Computed properties of Ti2NbCN2 (P3m1)

The starting structure is that of TiN (Fm-3m), with 1/3 of the Ti replaced by Nb and 1/3 of the N replaced by C in one ordered arrangement.

The geometry is from PBEsol (VASP, 520 eV cutoff) under symmetry constraints. Values from the machine-learned potential SevenNet-l3i5 follow a separate relaxation.

Computing times, on virtual CPUs of a shared server
Method | k-points | One run
PBEsol (VASP) | 15×15×5 | 1.8 min on 1 CPU
revTPSS (VASP) | 15×15×5 | 4.1 min on 1 CPU
SevenNet-l3i5 | n/a | under 1 s on 1 CPU
One run is the wall time to compute the 6-atom cell from scratch, at fixed geometry with those k-points, plus any analysis of its bands, orbitals and charges, which differs between methods.

The density of states is a broadened average over interpolated bands, and can be 20% or more from the value at the Fermi level itself. The formation energy's elemental references include diamond-cubic C.

Trigonal, P3m1 (No. 156), with a = 3.037 Å, c = 7.442 Å
C 1a (0, 0, 0.492)
N 1b (1/3, 2/3, 0.846), 1c (2/3, 1/3, 0.163)
Ti 1a (0, 0, 0.003), 1b (1/3, 2/3, 0.332)
Nb 1c (2/3, 1/3, 0.665)

Method | Formation energy (eV/atom) | Volume per atom (Å³) | Bulk modulus (GPa) | Density of states at E_F (states/eV per atom)
PBEsol | −1.455 | 9.91 | n/a | 0.38
SevenNet-l3i5 | −1.307 | 10.27 | 287 | n/a

It has no band gap in PBEsol, and the states at the Fermi level are mainly Ti d and Nb d.

At 0 K, SevenNet-l3i5 finds no imaginary vibration in a supercell of 24 atoms.